Trigonal SrMgCu2Ge2 from first principles

This crystal was built from SrMgZn2Ge2 (P-3m1) by replacing Zn by Cu.

Our DFT code relaxed the cell in r2SCAN, with our DFT code's soft PAW datasets, plane waves to 500 eV, Gaussian smearing of 0.1 eV. A copy was also relaxed with PBEsol (our DFT code).

Computing times, on virtual CPUs of a shared AMD EPYC server
Method | k-points | One run
r2SCAN (our DFT code) | 9×9×5 | 43 s on 1 CPU
PBEsol (our DFT code) | 9×9×5 | 26 s on 1 CPU
MS0 (VASP) | 9×9×5 | not given
SCAN (VASP) | 9×9×5 | not given
HSE06 (our DFT code) | 7×7×4 | 55 s on 2 CPUs
One run is the wall time to compute the 6-atom cell from scratch, at fixed geometry with those k-points, plus any analysis of its bands, orbitals and charges, which differs between methods.

The plasma energy is the unscreened one, from the bands' slopes on the Fermi surface, which was sampled on a fine grid of its own, and not on the k-mesh. It is not the plasmon's energy, which is shifted by transitions between bands. Among metals that have been measured, Drude fits to optical data mostly come within 10% of such values for simple and noble metals. They are up to about 40% lower for transition metals and their compounds, and lower still for strongly correlated ones. The mean over directions is a root mean square. The resistivity is only the part that phonons cause in a perfect, ordered crystal, by the Boltzmann equation with harmonic phonons and no thermal expansion. In tests, half of 74 compounds measured 1.1 to 2 times r2SCAN's value, or 1.2 to 2.1 times PBEsol's, in part from their defects. A quarter measured more, carbides often several times as much, and a few about a third less than was computed. The mean over directions is the inverse of the mean conductivity, and is near a polycrystal's value.

The crystal is trigonal (P-3m1). Its primitive cell in JSON:
{"lattice_angstrom": [[4.2347, 0.0, 0.0], [-2.1173, 3.6673, 0.0], [0.0, 0.0, 7.3266]], "species": ["Mg", "Cu", "Cu", "Ge", "Ge", "Sr"], "fractional": [[0.0, 0.0, 0.5], [0.3333, 0.6667, 0.3347], [0.6667, 0.3333, 0.6653], [0.3333, 0.6667, 0.7092], [0.6667, 0.3333, 0.2908], [0.0, 0.0, 0.0]]}

Property | r2SCAN | PBEsol
Formation energy (eV/atom) | −0.372 | −0.367
Volume per atom (Å³) | 18.96 | 18.54
Resistivity from phonons at 300 K (mean over directions), in μΩ cm | 19.7 | 18.1
Drude plasma energy (mean over directions), in eV | 4.73 | 4.77

It has no band gap in r2SCAN. It has none in HSE06 either.

At 0 K, r2SCAN finds no imaginary vibration in a supercell of 192 atoms.